Trigonal Li3Ni3AgO8 from first principles

The starting structure is that of Li3Ni3CuO8 (R-3m), with Cu replaced by Ag.

Method
We optimised the atoms and lattice with plane-wave PBEsol in VASP, keeping the symmetry. For comparison we relaxed it with the machine-learned potential SevenNet-l3i5.

Computing times, on virtual CPUs of a shared server
Method | k-points | One run
PBEsol (VASP) | 7×7×7 | 3.3 min on 12 CPUs
SevenNet-l3i5 | n/a | 1.3 s on 1 CPU
One run is the wall time to compute the 15-atom cell from scratch, at fixed geometry with those k-points, plus any analysis of its bands, orbitals and charges, which differs between methods.

The density of states is a broadened average over interpolated bands, and can be 20% or more from the value at the Fermi level itself. PBEsol often misses the gap of magnetic compounds like this one. Bulk Li3Ni3AgO8 was computed with parallel spins. At its relaxed geometry under PBEsol, one antiparallel start ends within 15 meV per magnetic atom, so the true order is left open. The k-mesh alone can make changes of about 3% in the density of states, so its trend here is hardly resolved.

Structure
The crystal is trigonal (R-3m). Its primitive cell in POSCAR format:
Li3Ni3AgO8
1.0
2.9202 -1.686 4.7257
0 3.372 4.7257
-2.9202 -1.686 4.7257
Li O Ni Ag
3 8 3 1
Direct
0 0 0.5
0.5 0 0
0 0.5 0
0.7514 0.7514 0.7514
0.2527 0.2527 0.702
0.702 0.2527 0.2527
0.2486 0.2486 0.2486
0.2527 0.702 0.2527
0.7473 0.7473 0.298
0.298 0.7473 0.7473
0.7473 0.298 0.7473
0.5 0.5 0
0 0.5 0.5
0.5 0 0.5
0 0 0

Stability
At 0 K, SevenNet-l3i5 finds it unstable, with imaginary vibration at the zone centre (down to 148i cm⁻¹).

Properties
Method | Formation energy (eV/atom) | Spin moment per atom (μB) | Volume per atom (Å³) | Density of states within 0.4 eV of E_F (states/eV per atom)
PBEsol | −1.010 | 0.18 | 9.31 | 0.51
SevenNet-l3i5 | n/a | n/a | 9.94 | n/a

It has no band gap in PBEsol, and the states at the Fermi level are mainly O p and Ni d.